Relaxed structures: Rb2KCrF6

In Rb2KCrF6, every Cr atom was replaced by Fe or Ga. Each began in the structure of Rb2KCrF6, and the atoms and the lattice relaxed within its symmetry.

Rb2KFeF6 (Fm-3m), spin-polarized, relaxed in PBE (Quantum ESPRESSO):
{"group": "Fm-3m", "cell": {"a": 9.034}, "sites": [["F", "24e", 0, 0, 0.2177], ["Fe", "4a", 0, 0, 0], ["K", "4b", 0, 0, 0.5], ["Rb", "8c", 0.25, 0.25, 0.25]]}

Rb2KGaF6 (Fm-3m), relaxed in PBE (Quantum ESPRESSO):
{"group": "Fm-3m", "cell": {"a": 8.965}, "sites": [["F", "24e", 0, 0, 0.2152], ["Ga", "4a", 0, 0, 0], ["K", "4b", 0, 0, 0.5], ["Rb", "8c", 0.25, 0.25, 0.25]]}
